Relaxed structures: PdNiSi2

Biaxial strain was applied to PdNiSi2 in the (100) plane. Positive strain is tensile. Indices refer to the conventional cell of the ordered crystal (Pmc21). The atoms and the rest of the lattice relaxed, so that the only stress is the imposed one.

PdNiSi2 (Pmc21), +1% biaxial strain in the (100) plane, relaxed in PBEsol (VASP):
{"group": "Pmc2_1", "cell": {"a": 3.323, "b": 5.905, "c": 5.403}, "sites": [["Ni", "2b", 0.5, 0.444, 0.4923], ["Pd", "2a", 0, 0.0664, 0.5028], ["Si", "2a", 0, 0.3471, 0.181], ["Si", "2b", 0.5, 0.1956, 0.8238]]}

PdNiSi2 (Pmc21), +2% biaxial strain in the (100) plane, relaxed in PBEsol (VASP):
{"group": "Pmc2_1", "cell": {"a": 3.252, "b": 5.963, "c": 5.456}, "sites": [["Ni", "2b", 0.5, 0.4438, 0.4927], ["Pd", "2a", 0, 0.0654, 0.5023], ["Si", "2a", 0, 0.3435, 0.182], ["Si", "2b", 0.5, 0.1991, 0.823]]}

PdNiSi2 (Pmc21), +3% biaxial strain in the (100) plane, relaxed in PBEsol (VASP):
{"group": "Pmc2_1", "cell": {"a": 3.196, "b": 6.022, "c": 5.51}, "sites": [["Ni", "2b", 0.5, 0.4437, 0.4931], ["Pd", "2a", 0, 0.0647, 0.5019], ["Si", "2a", 0, 0.3406, 0.1829], ["Si", "2b", 0.5, 0.2021, 0.8222]]}

PdNiSi2 (Pmc21), +3% biaxial strain in the (100) plane, other dimensions held, relaxed in PBEsol (VASP):
{"group": "Pmc2_1", "cell": {"a": 3.37, "b": 6.022, "c": 5.51}, "sites": [["Ni", "2b", 0.5, 0.4475, 0.4952], ["Pd", "2a", 0, 0.0651, 0.5005], ["Si", "2a", 0, 0.3456, 0.1835], ["Si", "2b", 0.5, 0.1953, 0.8207]]}
